Relaxed structures: In2GaAlN4

In In2GaAlN4, every Ga atom was replaced by B, Sc, As or Y. Each began in the structure of In2GaAlN4, and the atoms and the lattice relaxed within its symmetry.

In2BAlN4 (I-4), relaxed in r2SCAN (VASP):
{"group": "I-4", "cell": {"a": 4.581, "c": 8.52}, "sites": [["Al", "2a", 0, 0, 0], ["B", "2d", 0, 0.5, 0.75], ["In", "2b", 0, 0, 0.5], ["In", "2c", 0, 0.5, 0.25], ["N", "8g", 0.1722, 0.2774, 0.8644]]}

In2AsAlN4 (I-4), unstable to distortion according to a learned potential, relaxed in PBEsol (VASP):
{"group": "I-4", "cell": {"a": 4.828, "c": 9.642}, "sites": [["Al", "2a", 0, 0, 0], ["As", "2d", 0, 0.5, 0.75], ["In", "2b", 0, 0, 0.5], ["In", "2c", 0, 0.5, 0.25], ["N", "8g", 0.2243, 0.2289, 0.884]]}

In2ScAlN4 (I-4), held on the lattice of In2GaAlN4, relaxed in r2SCAN (VASP):
{"group": "I-4", "cell": {"a": 4.743, "c": 9.281}, "sites": [["Al", "2a", 0, 0, 0], ["In", "2b", 0, 0, 0.5], ["In", "2c", 0, 0.5, 0.25], ["N", "8g", 0.2198, 0.2314, 0.8828], ["Sc", "2d", 0, 0.5, 0.75]]}

In2ScAlN4 (I-4), held on the lattice of In2GaAlN4, relaxed in PBEsol (VASP):
{"group": "I-4", "cell": {"a": 4.732, "c": 9.282}, "sites": [["Al", "2a", 0, 0, 0], ["In", "2b", 0, 0, 0.5], ["In", "2c", 0, 0.5, 0.25], ["N", "8g", 0.22, 0.2328, 0.8822], ["Sc", "2d", 0, 0.5, 0.75]]}
